Relaxed structures: GaAlP2

A uniaxial stress strained GaAlP2 along [0001]. Positive strain is tensile. The atoms and the rest of the lattice relaxed, so that the only stress is the imposed one.

GaAlP2 (P3m1), relaxed in LDA (VASP):
{"group": "P3m1", "cell": {"a": 3.821, "c": 6.296}, "sites": [["Al", "1b", "1/3", "2/3", 0.9998], ["Ga", "1c", "2/3", "1/3", 0.5011], ["P", "1b", "1/3", "2/3", 0.3754], ["P", "1c", "2/3", "1/3", 0.8738]]}

GaAlP2 (P3m1), -1.5% uniaxial strain along [0001], relaxed in LDA (VASP):
{"group": "P3m1", "cell": {"a": 3.833, "c": 6.201}, "sites": [["Al", "1b", "1/3", "2/3", 0.9983], ["Ga", "1c", "2/3", "1/3", 0.4998], ["P", "1b", "1/3", "2/3", 0.3766], ["P", "1c", "2/3", "1/3", 0.8754]]}

GaAlP2 (P3m1), +1.5% uniaxial strain along [0001], relaxed in LDA (VASP):
{"group": "P3m1", "cell": {"a": 3.811, "c": 6.39}, "sites": [["Al", "1b", "1/3", "2/3", 0.001], ["Ga", "1c", "2/3", "1/3", 0.5022], ["P", "1b", "1/3", "2/3", 0.3744], ["P", "1c", "2/3", "1/3", 0.8724]]}

GaAlP2 (P3m1), +3% uniaxial strain along [0001], relaxed in LDA (VASP):
{"group": "P3m1", "cell": {"a": 3.801, "c": 6.485}, "sites": [["Al", "1b", "1/3", "2/3", 0.0021], ["Ga", "1c", "2/3", "1/3", 0.5032], ["P", "1b", "1/3", "2/3", 0.3736], ["P", "1c", "2/3", "1/3", 0.8712]]}

GaAlP2 (P3m1), +3% uniaxial strain along [0001], other dimensions held, relaxed in LDA (VASP):
{"group": "P3m1", "cell": {"a": 3.821, "c": 6.485}, "sites": [["Al", "1b", "1/3", "2/3", 0.0016], ["Ga", "1c", "2/3", "1/3", 0.5028], ["P", "1b", "1/3", "2/3", 0.3739], ["P", "1c", "2/3", "1/3", 0.8717]]}
